Computed properties of HfNbSiO6 (Imm2)

HfNbSiO6 was built from HfZrTiO6 (Imm2; itself made from HfO2 by substitution) by replacing Zr by Nb, then replacing Ti by Si.

PBE: plane-wave DFT, gave the structure
MACE-MPA-0: machine-learned potential, relaxed for itself

Computing times, on virtual CPUs of a shared Intel Xeon (Granite Rapids) server
Method | k-points | One run
PBE | 9×9×9 | 2 min on 1 CPU
MACE-MPA-0 | n/a | under 1 s on 1 CPU
One run is the wall time to compute the 9-atom cell from scratch, at fixed geometry with those k-points, plus any analysis of its bands, orbitals and charges, which differs between methods.

A machine-learned potential finds that this structure, once disturbed, distorts and gains at least 405 meV per atom. The density of states is a broadened average over interpolated bands, and can be 20% or more from the value at the Fermi level itself.

The crystal is orthorhombic (Imm2). Its primitive cell in JSON:
{"lattice_angstrom": [[-3.6494, 0.0, 0.0], [0.0, 4.9192, 0.0], [1.8247, -2.4596, -4.979]], "species": ["O", "O", "O", "O", "O", "O", "Si", "Nb", "Hf"], "fractional": [[0.4878, 0.7293, 0.9756], [0.4878, 0.2463, 0.9756], [0.8289, 0.094, 0.6578], [0.8289, 0.5638, 0.6578], [0.1792, 0.4278, 0.3584], [0.1792, 0.9305, 0.3584], [0.3361, 0.3361, 0.6723], [0.6749, 0.6749, 0.3498], [0.9972, 0.9972, 0.9944]]}

At 0 K, MACE-MPA-0 finds it unstable, with imaginary vibration at the zone centre (down to 270i cm⁻¹).

Property | Method and value
Formation energy (eV/atom) | PBE gives −2.386, MACE-MPA-0 gives −2.597
Volume per atom (Å³) | PBE gives 9.93, MACE-MPA-0 gives 9.77
Density of states at E_F (states/eV per atom) | PBE gives 0.16

It has no band gap in PBE, and the states at the Fermi level are mainly Nb d.